Relaxed structures: Ti

In pure Ti, a fraction x of the Ti atoms was replaced by Ni. Every composition used one cell of 8 atoms, and the atoms and the lattice relaxed.

Ti (P63/mmc), relaxed in PBEsol (VASP):
{"group": "P6_3/mmc", "cell": {"a": 2.896, "c": 4.578}, "sites": [["Ti", "2d", "1/3", "2/3", 0.75]]}

Ti3Ni (P63/mmc), unstable to distortion according to a learned potential, relaxed in PBEsol (VASP):
{"group": "P6_3/mmc", "cell": {"a": 5.424, "c": 4.587}, "sites": [["Ni", "2c", "1/3", "2/3", 0.25], ["Ti", "6h", 0.1734, 0.3467, 0.75]]}

TiNi3 (P63/mmc), relaxed in PBEsol (VASP):
{"group": "P6_3/mmc", "cell": {"a": 5.031, "c": 4.107}, "sites": [["Ni", "6h", 0.162, 0.324, 0.25], ["Ti", "2d", "1/3", "2/3", 0.75]]}

Ni (P63/mmc), spin-polarized, relaxed in PBEsol (VASP):
{"group": "P6_3/mmc", "cell": {"a": 2.443, "c": 4.022}, "sites": [["Ni", "2d", "1/3", "2/3", 0.75]]}
